Relaxed structures: AgCuNiSn

Films of AgCuNiSn with (10-10) faces were cut to different thicknesses. Each has the bulk's composition, and bare surfaces. Indices refer to the conventional cell of the ordered crystal (R-3m). On the cubic axes of the simpler crystal in which Ni and Cu aren't told apart, (10-10) is of the type {211}. The in-plane lattice was held at the bulk's, and all atoms relaxed.

AgCuNiSn (R-3m), relaxed in PBEsol:
{"group": "R-3m", "cell": {"a": 4.358, "c": 21.364}, "sites": [["Ag", "6c", 0, 0, 0.25], ["Cu", "6c", 0, 0, 0.124], ["Ni", "6c", 0, 0, 0.3747], ["Sn", "3a", 0, 0, 0], ["Sn", "3b", 0, 0, 0.5]]}

The (10-10) surface of AgCuNiSn (R-3m), 3.8 Å film, relaxed in r2SCAN:
24
Lattice="21.498 0 0 0 4.385 0 0 0 15.5162" pbc="T T F"
Sn 17.457 2.192 5.494
Ag 0.747 2.192 5.75
Ag 13.139 2.192 5.925
Ni 19.78 2.192 6.344
Sn 7.399 2.192 7.095
Ni 15.548 2.192 7.115
Cu 16.911 0 7.163
Ni 0.993 0 7.512
Cu 10.744 2.192 7.517
Ag 19.587 0 7.597
Cu 4.855 2.192 7.735
Sn 3.583 0 7.758
Sn 14.332 0 7.758
Cu 2.311 2.192 7.782
Ag 9.077 0 7.919
Ni 6.173 0 8.005
Cu 17.92 2.192 7.999
Cu 11.753 0 8.353
Ni 13.116 2.192 8.402
Sn 21.265 2.192 8.421
Ni 8.884 2.192 9.172
Ag 15.525 2.192 9.591
Ag 6.419 2.192 9.766
Sn 11.207 2.192 10.022

The (10-10) surface of AgCuNiSn (R-3m), 3.8 Å film, relaxed in PBEsol:
24
Lattice="21.3638 0 0 0 4.3581 0 0 0 15.5162" pbc="T T F"
Sn 17.334 2.179 5.448
Ag 0.756 2.179 5.729
Ag 12.972 2.179 6.006
Ni 19.656 2.179 6.267
Cu 16.805 0 7.148
Ni 15.435 2.179 7.056
Sn 7.382 2.179 7.152
Ni 0.976 0 7.447
Ag 19.465 0 7.522
Cu 10.656 2.179 7.564
Sn 3.561 0 7.758
Sn 14.243 0 7.758
Cu 2.29 2.179 7.761
Cu 4.831 2.179 7.756
Ag 9.02 0 7.994
Cu 17.829 2.179 7.952
Ni 6.145 0 8.069
Cu 11.68 0 8.368
Sn 21.103 2.179 8.364
Ni 13.05 2.179 8.46
Ni 8.829 2.179 9.25
Ag 15.513 2.179 9.51
Ag 6.366 2.179 9.787
Sn 11.151 2.179 10.069

The (10-10) surface of AgCuNiSn (R-3m), 5.0 Å film, relaxed in r2SCAN:
32
Lattice="21.498 0 0 0 4.385 0 0 0 16.7743" pbc="T T F"
Ag 19.677 0 6.136
Sn 17.97 2.192 6.284
Ag 1.387 2.192 6.772
Ag 12.732 2.192 6.849
Sn 7.016 2.192 6.943
Sn 3.015 0 7.091
Ag 8.706 0 7.152
Sn 14.541 0 7.177
Cu 4.406 2.192 7.271
Cu 10.157 2.192 7.323
Ni 20.349 2.192 7.342
Cu 11.43 0 7.522
Ni 0.312 0 7.632
Ni 5.753 0 7.589
Cu 17.421 0 7.798
Ni 16.013 2.192 7.892
Ni 19.817 0 8.883
Cu 18.41 2.192 8.976
Ni 14.02 2.192 9.142
Ni 8.579 2.192 9.185
Cu 2.902 2.192 9.253
Ni 15.481 0 9.432
Cu 4.175 0 9.451
Cu 9.927 0 9.503
Ag 5.626 2.192 9.622
Sn 21.289 2.192 9.597
Sn 11.317 2.192 9.683
Sn 7.316 0 9.831
Ag 1.6 0 9.926
Ag 12.945 0 10.002
Sn 17.86 0 10.49
Ag 16.153 2.192 10.638

The (10-10) surface of AgCuNiSn (R-3m), 5.0 Å film, relaxed in PBEsol:
32
Lattice="21.3638 0 0 0 4.3581 0 0 0 16.7743" pbc="T T F"
Ag 19.509 0 6.152
Sn 17.836 2.179 6.288
Ag 1.416 2.179 6.809
Sn 6.985 2.179 6.91
Ag 12.66 2.179 6.911
Sn 3.016 0 7.112
Ag 8.629 0 7.221
Sn 14.432 0 7.194
Cu 4.387 2.179 7.225
Cu 10.083 2.179 7.284
Ni 20.241 2.179 7.324
Cu 11.332 0 7.531
Ni 0.304 0 7.58
Ni 5.728 0 7.607
Cu 17.298 0 7.808
Ni 15.903 2.179 7.914
Ni 19.703 0 8.86
Cu 18.308 2.179 8.966
Cu 2.91 2.179 9.243
Ni 8.514 2.179 9.168
Ni 13.939 2.179 9.195
Ni 15.366 0 9.45
Cu 4.159 0 9.491
Cu 9.855 0 9.549
Ag 5.614 2.179 9.554
Sn 21.175 2.179 9.58
Sn 11.227 2.179 9.663
Ag 1.583 0 9.864
Sn 7.258 0 9.864
Ag 12.826 0 9.965
Sn 17.771 0 10.486
Ag 16.097 2.179 10.622

The (10-10) surface of AgCuNiSn (R-3m), 6.3 Å film, relaxed in r2SCAN:
40
Lattice="21.498 0 0 0 4.385 0 0 0 18.0323" pbc="T T F"
Sn 6.667 2.192 6.175
Ag 1.07 2.192 6.378
Ag 11.835 2.192 6.399
Cu 4.075 2.192 6.604
Sn 17.475 2.192 6.653
Ni 14.94 2.192 6.909
Sn 2.72 0 6.991
Ni 5.303 0 6.994
Cu 9.157 2.192 7.003
Sn 13.55 0 7.099
Ni 20.014 2.192 7.075
Cu 10.542 0 7.385
Cu 16.163 0 7.575
Ni 0.146 0 7.663
Ag 7.822 0 7.864
Ag 18.932 0 7.924
Cu 2.855 2.192 8.739
Ni 13.32 2.192 8.667
Ag 5.553 2.192 8.766
Sn 0 2.192 9.016
Sn 10.749 2.192 9.016
Ag 15.945 2.192 9.266
Cu 18.643 2.192 9.293
Ni 8.178 2.192 9.365
Ag 2.566 0 10.109
Ag 13.676 0 10.168
Ni 21.352 0 10.37
Cu 5.335 0 10.457
Cu 10.957 0 10.647
Sn 7.948 0 10.934
Ni 16.195 0 11.039
Sn 18.778 0 11.041
Ni 1.484 2.192 10.957
Cu 12.341 2.192 11.029
Ni 6.558 2.192 11.124
Sn 4.023 2.192 11.379
Cu 17.423 2.192 11.428
Ag 9.663 2.192 11.633
Ag 20.428 2.192 11.655
Sn 14.831 2.192 11.858

The (10-10) surface of AgCuNiSn (R-3m), 6.3 Å film, relaxed in PBEsol:
40
Lattice="21.3638 0 0 0 4.3581 0 0 0 18.0323" pbc="T T F"
Sn 6.634 2.179 6.194
Ag 1.079 2.179 6.419
Ag 11.793 2.179 6.44
Cu 4.042 2.179 6.61
Sn 17.345 2.179 6.693
Ni 14.829 2.179 6.939
Sn 2.682 0 7.048
Cu 9.126 2.179 6.98
Ni 5.248 0 7.1
Ni 19.889 2.179 7.072
Sn 13.443 0 7.158
Cu 10.476 0 7.37
Ni 0.088 0 7.641
Cu 16.037 0 7.727
Ag 7.793 0 7.839
Ag 18.801 0 7.917
Ni 13.241 2.179 8.72
Cu 2.849 2.179 8.752
Ag 5.528 2.179 8.75
Sn 0 2.179 9.016
Sn 10.682 2.179 9.016
Ni 8.123 2.179 9.312
Ag 15.836 2.179 9.282
Cu 18.515 2.179 9.28
Ag 2.563 0 10.115
Ag 13.571 0 10.194
Cu 5.327 0 10.306
Ni 21.275 0 10.392
Cu 10.887 0 10.663
Sn 7.921 0 10.874
Ni 16.116 0 10.932
Sn 18.682 0 10.984
Ni 1.475 2.179 10.961
Ni 6.535 2.179 11.093
Cu 12.237 2.179 11.052
Sn 4.018 2.179 11.339
Cu 17.322 2.179 11.422
Ag 9.571 2.179 11.592
Ag 20.285 2.179 11.613
Sn 14.73 2.179 11.838
